NaScTe2 (R-3m)

NaScTe2 was built from NaLaTe2 (R-3m; itself a constructed crystal) by replacing La by Sc.

Method
We optimised the atoms and lattice with plane-wave r2SCAN in VASP, keeping the symmetry. We then ran the hybrid HSE06 (VASP) on the result.

Computing times, on virtual CPUs of a shared AMD EPYC server
Method | k-points | One run
r2SCAN (VASP) | 8×8×8 | 3 min on 1 CPU
r2SCAN+rVV10 (VASP) | 8×8×8 | 4.7 min on 1 CPU
OFR2 (VASP) | 8×8×8 | 1.8 min on 1 CPU
HSE06 (VASP) | 4×4×4 | 5.9 min on 4 CPUs
DD-r2SCANH (VASP) | 4×4×4 | 4.3 min on 4 CPUs
One run is the wall time to compute the 4-atom cell from scratch, at fixed geometry with those k-points, plus any analysis of its bands, orbitals and charges, which differs between methods. One run of DD-r2SCANH (VASP) leaves out the run for its permittivity.

Spin-orbit coupling is left out of the properties listed below, though the crystal holds Te. For the thermal conductivity, force constants were fitted to randomly displaced supercells, with k-meshes of their own, for the phonons' Boltzmann equation with three-phonon, four-phonon and isotope scattering. The crystal is perfect, ordered and at its 0 K volume, and conduction and scattering by electrons are left out. With r2SCAN or PBEsol, half of about 90 measured crystals came within a fifth and nine in ten within a factor of 2, not counting the softest and most anharmonic, for which no value is given. Where no program gave Born charges under r2SCAN, PBEsol's were used, which in eleven tests changed a value by up to 4%. A learned potential lacks long-range dipole forces, and is typically 10 to 25% from DFT.

Properties
Property | Method and value
Band gap (eV) | r2SCAN gives 1.01, HSE06 gives 1.47
Formation energy (eV/atom) | r2SCAN gives −1.425
Volume per atom (Å³) | r2SCAN gives 28.97
Mean lattice thermal conductivity at 300 K (W/(m K)) | r2SCAN gives 2.83

In r2SCAN the gap is indirect; the valence edge is mainly Te p; the conduction edge is mainly Sc d. The machine-learned potential PET-OMat-S disagrees on the mean lattice thermal conductivity at 300 K, giving 1.88 W/(m K). PBEsol in the program VASP disagrees on the band gap, giving 0.53 eV.

Experiment
The measured band gap is 1.2 eV (Panigrahi et al., 2022; one of 2 reports), while HSE06 gives 1.47 eV.

Stability
At 0 K, PBEsol in the program VASP finds no imaginary vibration at the zone centre.

Structure
The crystal is trigonal, R-3m (No. 166, hexagonal axes), with a = 4.236 Å, c = 22.366 Å. Its sites are Na 3a (0, 0, 0); Te 6c (0, 0, 0.2406); Sc 3b (0, 0, 1/2).